Relaxed structures: TaPtTe4

In TaPtTe4, every Te atom was replaced by S or Se. Each began in the structure of TaPtTe4, and the atoms and the lattice relaxed within its symmetry.

TaPtTe4 (P2/m), unstable to distortion according to a learned potential, relaxed in r2SCAN+D3(BJ) (our DFT code):
{"group": "P2/m", "cell": {"a": 6.164, "b": 3.878, "c": 6.905, "beta": 90.65}, "sites": [["Pt", "1f", 0, 0.5, 0.5], ["Ta", "1a", 0, 0, 0], ["Te", "2m", 0.2429, 0, 0.3383], ["Te", "2n", 0.2613, 0.5, 0.827]]}

TaPtTe4 (P2/m), unstable to distortion according to a learned potential, relaxed in optB88-vdW (CP2K):
{"group": "P2/m", "cell": {"a": 6.368, "b": 3.948, "c": 6.98, "beta": 90.68}, "sites": [["Pt", "1f", 0, 0.5, 0.5], ["Ta", "1a", 0, 0, 0], ["Te", "2m", 0.242, 0, 0.3367], ["Te", "2n", 0.2577, 0.5, 0.8302]]}

TaPtS4 (P2/m), unstable to distortion according to a learned potential, relaxed in optB88-vdW (CP2K):
{"group": "P2/m", "cell": {"a": 5.692, "b": 3.538, "c": 6.039, "beta": 90.27}, "sites": [["Pt", "1f", 0, 0.5, 0.5], ["S", "2m", 0.2416, 0, 0.6661], ["S", "2n", 0.2513, 0.5, 0.1701], ["Ta", "1a", 0, 0, 0]]}

TaPtSe4 (P2/m), unstable to distortion according to a learned potential, relaxed in optB88-vdW (CP2K):
{"group": "P2/m", "cell": {"a": 6.055, "b": 3.688, "c": 6.349, "beta": 90.18}, "sites": [["Pt", "1f", 0, 0.5, 0.5], ["Se", "2m", 0.2428, 0, 0.6658], ["Se", "2n", 0.2537, 0.5, 0.1704], ["Ta", "1a", 0, 0, 0]]}
